Computed properties of MgY4ScOs2 (R-3m)

This crystal was derived from MgY4ScRu2 (R-3m; itself made from MgY2Ru by substitution) by replacing Ru by Os.

The geometry is from PBE (VASP, 450 eV cutoff) under symmetry constraints. Values from the machine-learned potential PET-OMat-S follow a separate relaxation.

Computing times, on virtual CPUs of a shared server
Method | k-points | One run
PBE (VASP) | 8×8×8 | 4.2 min on 2 CPUs
PET-OMat-S | n/a | under 1 s on 1 CPU
One run is the wall time to compute the 8-atom cell from scratch, at fixed geometry with those k-points, plus any analysis of its bands, orbitals and charges, which differs between methods.

A machine-learned potential finds that this structure, once disturbed, distorts and gains at least 113 meV per atom. The density of states is a broadened average over interpolated bands, and can be 20% or more from the value at the Fermi level itself.

The crystal is trigonal (R-3m). Its primitive cell in extended XYZ format, in Å:
8
Lattice="2.5058 4.3402 0 -2.5058 4.3402 0 0 -2.8935 8.2475" pbc="T T T"
Mg 0 2.893 4.124
Sc 0 0 0
Y 0 2.893 7.172
Y 0 2.893 1.075
Y 0 0 3.122
Y 0 5.787 5.125
Os 0 0 6.264
Os 0 5.787 1.984

Formation energy (eV/atom): PBE gives −0.060, PET-OMat-S gives −0.058
Volume per atom (Å³): PBE gives 22.42, PET-OMat-S gives 22.47
Bulk modulus (GPa): PET-OMat-S gives 78
Density of states at E_F (states/eV per atom): PBE gives 0.84

It has no band gap in PBE.

At 0 K, PET-OMat-S finds it unstable, with imaginary vibration at the zone centre (down to 60i cm⁻¹).